Relaxed structures: CsGeBiI6

The Ge and Bi atoms of CsGeBiI6 were arranged in different patterns on the sites that they share. All patterns used one cell of 18 atoms with 4 of these sites, and the atoms and the lattice relaxed.

CsGeBiI6 (P312), relaxed in HSE06:
{"group": "P312", "cell": {"a": 7.843, "c": 8.773}, "sites": [["Bi", "1d", "1/3", "2/3", 0.5], ["Cs", "1a", 0, 0, 0], ["Ge", "1f", "2/3", "1/3", 0.5], ["I", "6l", 0.3731, 0.0067, 0.7021]]}

CsGeBiI6 (P-31c), relaxed in PBEsol:
{"group": "P-31c", "cell": {"a": 7.702, "c": 17.208}, "sites": [["Bi", "2c", "1/3", "2/3", 0.25], ["Cs", "2b", 0, 0, 0], ["Ge", "2d", "1/3", "2/3", 0.75], ["I", "12i", 0.0096, 0.3724, 0.8531]]}

CsGeBiI6 (P-31c), relaxed in r2SCAN:
{"group": "P-31c", "cell": {"a": 7.802, "c": 17.596}, "sites": [["Bi", "2c", "1/3", "2/3", 0.25], ["Cs", "2b", 0, 0, 0], ["Ge", "2d", "1/3", "2/3", 0.75], ["I", "12i", 0.0077, 0.3685, 0.851]]}

CsGeBiI6 (P-31m), unstable to distortion according to a learned potential, relaxed in PBEsol:
{"group": "P-31m", "cell": {"a": 7.898, "c": 15.188}, "sites": [["Bi", "2d", "1/3", "2/3", 0.5], ["Cs", "2e", 0, 0, 0.1862], ["Ge", "2c", "1/3", "2/3", 0], ["I", "6k", 0, 0.3691, 0.6187], ["I", "6k", 0, 0.444, 0.1249]]}

CsGeBiI6 (P-31m), unstable to distortion according to a learned potential, relaxed in r2SCAN:
{"group": "P-31m", "cell": {"a": 8.026, "c": 15.539}, "sites": [["Bi", "2d", "1/3", "2/3", 0.5], ["Cs", "2e", 0, 0, 0.1876], ["Ge", "2c", "1/3", "2/3", 0], ["I", "6k", 0, 0.3664, 0.6151], ["I", "6k", 0, 0.4406, 0.1228]]}
